Computed properties of TaVNbWO8 (Imm2)

TaVNbWO8 was built from Ta2NbWO8 (Imm2; itself made from NbO2 by substitution) by replacing 50% of the Ta by V in an ordered pattern.

Method
The geometry is from PBEsol (our DFT code, 420 eV cutoff) under symmetry constraints. Single-point runs followed with rev-vdW-DF2+U (VASP; U = 3.1 eV on V d) and r2SCAN (our DFT code). Values from the machine-learned potential PET-OMat-S follow a separate relaxation.

Computing times, on virtual CPUs of a shared Intel Xeon (Granite Rapids) server
Method | k-points | One run
PBEsol (our DFT code) | 8×8×8 | 97 s on 2 CPUs
rev-vdW-DF2+U (VASP) | 8×8×8 | not given
r2SCAN (our DFT code) | 8×8×8 | 94 s on 1 CPU
PET-OMat-S | n/a | under 1 s on 1 CPU
One run is the wall time to compute the 12-atom cell from scratch, at fixed geometry with those k-points, plus any analysis of its bands, orbitals and charges, which differs between methods.

The density of states is a broadened average over interpolated bands, and can be 20% or more from the value at the Fermi level itself.

Structure
Orthorhombic, Imm2 (No. 44), with a = 6.686 Å, b = 6.775 Å, c = 5.792 Å
O 4c (0.299, 0, 0.994), 4d (0, 0.223, 0.256), 4c (0.284, 0, 0.516), 4d (0, 0.203, 0.751)
Nb 2b (1/2, 0, 0.254)
V 2b (0, 1/2, 0.221)
Ta 2a (0, 0, 0.016)
W 2a (0, 0, 0.475)

Properties
Formation energy (eV/atom): PBEsol gives −2.446
Volume per atom (Å³): PBEsol gives 10.93, PET-OMat-S gives 12.13
Bulk modulus (GPa): PET-OMat-S gives 185
Density of states within 0.4 eV of E_F (states/eV per atom): PBEsol gives 0.36, rev-vdW-DF2+U gives 0.29, r2SCAN gives 0.31

It has no band gap in PBEsol.

Stability
At 0 K, PET-OMat-S finds no imaginary vibration at the zone centre.